Relaxed structures: HfZr2TiO8

One point defect at a time was put into HfZr2TiO8: O vacancy (3-fold site); Zr vacancy (4-fold site). The perfect cell has 24 atoms. Its lattice was held, and the atoms relaxed.

A neutral O vacancy (3-fold site) in HfZr2TiO8 (I-4), 24-atom cell, relaxed in PBE (VASP):
23
Lattice="-2.5296 2.5296 5.2678 2.5296 -2.5296 5.2678 5.0592 5.0592 0" pbc="T T T"
Hf 5.02 5.011 0.04
O 1.46 1.014 0.886
O 3.556 4.015 1.013
Ti 5.007 2.47 2.704
Ti 0.028 2.551 2.674
Zr 2.517 5.048 2.665
O 1.341 1.487 3.54
O 3.886 3.643 3.656
O 1.486 -1.075 4.321
O 1.502 4.004 4.318
O 3.659 6.199 4.267
Zr 5.005 0.022 5.227
Hf 2.57 2.468 5.207
Zr 5.036 5.016 5.306
O 1.025 1.5 6.141
O 3.981 3.554 6.277
O 3.607 1.091 6.811
O 3.623 6.165 6.949
O 1.409 -1.099 6.984
O 1.353 3.916 7.046
Zr -0.03 2.494 7.836
O 1.5 1.337 8.795
O 3.654 3.882 8.924

A neutral Zr vacancy (4-fold site) in HfZr2TiO8 (I-4), 24-atom cell, relaxed in PBE (VASP):
23
Lattice="-2.5296 2.5296 5.2678 2.5296 -2.5296 5.2678 5.0592 5.0592 0" pbc="T T T"
Hf 0.259 0.236 0.13
O 1.966 1.148 1.027
O 3.814 3.843 1.156
Zr 2.522 -0.073 2.711
Ti 5.126 3.035 2.666
Zr 2.689 5.007 2.736
O 0.981 1.799 3.522
O 3.719 3.546 3.749
O 6.478 3.603 3.934
O 3.267 6.57 3.86
O 3.158 0.957 4.399
O 1.551 4.403 4.53
Hf 2.095 2.522 5.101
Zr 4.941 0.312 5.258
O 3.958 2.298 6.257
O 1.269 1.434 6.627
O -1.394 1.425 6.74
O 1.541 -1.314 6.771
O 3.82 1.04 7.087
O 2.015 3.806 7.306
Ti 2.063 0.033 7.922
O 3.082 3.691 8.336
O 1.444 1.328 9.157
